Crystal record: HfZr4SSe9 (Cm)

This crystal was modelled from Hf5SSe9 (Cm; itself made from HfSe2 by substitution) by replacing 80% of the Hf by Zr in an ordered pattern.

Method
The geometry is from r2SCAN+D3(BJ) (VASP, 450 eV cutoff) under symmetry constraints. Single-point runs followed with the hybrid HSE06+D3(BJ) (VASP). Values from rev-vdW-DF2 (VASP) follow a separate relaxation.

Computing times, on virtual CPUs of a shared Intel Xeon server
Method | k-points | One run
r2SCAN+D3(BJ) (VASP) | 7×4×7 | not given
r2SCAN+D3(BJ) (GPAW) | 7×4×7 | 1.9 h on 8 CPUs
rev-vdW-DF2 (VASP) | 7×4×7 | not given
HSE06+D3(BJ) (VASP) | 4×3×4 | not given
One run is the wall time to compute the 15-atom cell from scratch, at fixed geometry with those k-points, plus any analysis of its bands, orbitals and charges, which differs between methods.

The formation energy's elemental references include the S8 molecule.

Structure
The crystal is monoclinic (Cm). Its primitive cell in extended XYZ format, in Å:
15
Lattice="0 3.7659 0 0.0019 0 6.1535 16.2962 -1.883 0.0046" pbc="T T T"
S 15.242 0 1.386
Se 14.151 1.883 4.568
Se 11.991 1.883 1.58
Se 10.885 0 4.599
Se 8.701 0 1.593
Se 7.61 1.883 4.609
Se 5.411 1.883 1.594
Se 4.336 0 4.604
Se 2.116 0 1.581
Se 1.058 1.883 4.599
Hf 16.27 1.883 0.023
Zr 13.078 0 0.007
Zr 9.792 1.883 0.02
Zr 6.512 0 0.029
Zr 3.229 1.883 0.012

Hf has 2 S at 2.54 and 4 Se at 2.65 to 2.68 Å.

Properties
Property | r2SCAN+D3(BJ) | HSE06+D3(BJ) | rev-vdW-DF2
Band gap (eV) | 0.63 | 1.01 | 0.22
Formation energy (eV/atom) | −1.606 | n/a | −1.399
Volume per atom (Å³) | 25.18 | n/a | 24.84
Harmonic-mean hole mass (m_e) | 0.57 | n/a | n/a

In r2SCAN+D3(BJ) the gap is indirect; the valence edge is mainly Se p; the conduction edge is mainly Zr d.

Stability
At 0 K, the machine-learned potential PET-MAD-S 1.6+D3(BJ) finds no imaginary vibration in a supercell of 60 atoms.